Tetragonal CsZnPS4 from first principles

This crystal was built from LiZnPS4 (I-4) by replacing Li by Cs.

We optimised the atoms and lattice with plane-wave PBEsol in VASP, keeping the symmetry. We then ran SCAN (VASP) on the result. For comparison we relaxed it with the machine-learned potential PET-OMat-S+D3(BJ).

Computing times, on virtual CPUs of a shared server
Method | k-points | One run
PBEsol (VASP) | 6×6×6 | 2.6 min on 1 CPU
SCAN (VASP) | 6×6×6 | 7.8 min on 2 CPUs
PET-OMat-S+D3(BJ) | n/a | under 1 s on 1 CPU
One run is the wall time to compute the 7-atom cell from scratch, at fixed geometry with those k-points, plus any analysis of its bands, orbitals and charges, which differs between methods.

The cell's proportions changed by 26% as it relaxed. The formation energy's elemental references include orthorhombic P and the S8 molecule.

Property | PBEsol | PET-OMat-S+D3(BJ) | SCAN
Band gap (eV) | 2.61 | n/a | 3.03
Formation energy (eV/atom) | −0.615 | −0.669 | n/a
Volume per atom (Å³) | 29.09 | 29.34 | n/a
Harmonic-mean electron mass (m_e) | 1.381 | n/a | n/a
Highest TO phonon at Γ (cm⁻¹) | 500 | 491 | n/a

In PBEsol the gap is indirect; the valence edge is mainly S p.

At 0 K, PBEsol finds a vibration that is very soft or unstable.

The crystal is tetragonal (I-4). Its primitive cell in extended XYZ format, in Å:
7
Lattice="-3.4559 3.4559 4.2619 3.4559 -3.4559 4.2619 3.4559 3.4559 -4.2619" pbc="T T T"
Cs 0 0 4.262
P 3.456 0 2.131
S 5.062 -0.86 1.152
S 4.316 1.606 3.11
S 2.596 -1.606 3.11
S 1.85 0.86 1.152
Zn 0 0 0

Cs has 4 S at 3.26 Å; Zn has 4 S at 2.34 Å; P has 4 S at 2.07 Å.